Relaxed structures: InAl3N4

In InAl3N4, every Al atom was replaced by B or Ga. Each began in the structure of InAl3N4, and the atoms and the lattice relaxed within its symmetry.

InAl3N4 (P-6m2), unstable to distortion according to a learned potential, relaxed in PBE (VASP):
{"group": "P-6m2", "cell": {"a": 3.461, "c": 8.929}, "sites": [["Al", "1b", 0, 0, 0.5], ["Al", "2h", "1/3", "2/3", 0.2745], ["In", "1a", 0, 0, 0], ["N", "1c", "1/3", "2/3", 0], ["N", "1d", "1/3", "2/3", 0.5], ["N", "2g", 0, 0, 0.2738]]}

InB3N4 (P-6m2), unstable to distortion according to a learned potential, relaxed in PBE (VASP):
{"group": "P-6m2", "cell": {"a": 3.229, "c": 9.982}, "sites": [["B", "1b", 0, 0, 0.5], ["B", "2h", "1/3", "2/3", 0.3505], ["In", "1a", 0, 0, 0], ["N", "1c", "1/3", "2/3", 0], ["N", "1d", "1/3", "2/3", 0.5], ["N", "2g", 0, 0, 0.3402]]}

InGa3N4 (P-6m2), unstable to distortion according to a learned potential, relaxed in PBE (VASP):
{"group": "P-6m2", "cell": {"a": 3.488, "c": 9.608}, "sites": [["Ga", "1b", 0, 0, 0.5], ["Ga", "2h", "1/3", "2/3", 0.2674], ["In", "1a", 0, 0, 0], ["N", "1c", "1/3", "2/3", 0], ["N", "1d", "1/3", "2/3", 0.5], ["N", "2g", 0, 0, 0.2681]]}

InGa3N4 (P-6m2), held on the lattice of InAl3N4, relaxed in PBE (VASP):
{"group": "P-6m2", "cell": {"a": 3.461, "c": 8.929}, "sites": [["Ga", "1b", 0, 0, 0.5], ["Ga", "2h", "1/3", "2/3", 0.2618], ["In", "1a", 0, 0, 0], ["N", "1c", "1/3", "2/3", 0], ["N", "1d", "1/3", "2/3", 0.5], ["N", "2g", 0, 0, 0.2642]]}
